Relaxed structures: YSc2InN4

In YSc2InN4, every Y atom was replaced by Al, Ga or Lu. Each began in the structure of YSc2InN4, and the atoms and the lattice relaxed within its symmetry.

LuSc2InN4 (P2/m), relaxed in r2SCAN (VASP):
{"group": "P2/m", "cell": {"a": 5.635, "b": 3.27, "c": 5.666, "beta": 109.85}, "sites": [["In", "1a", 0, 0, 0], ["Lu", "1e", 0.5, 0.5, 0], ["N", "2m", 0.2507, 0, 0.7369], ["N", "2n", 0.2537, 0.5, 0.2609], ["Sc", "1f", 0, 0.5, 0.5], ["Sc", "1g", 0.5, 0, 0.5]]}
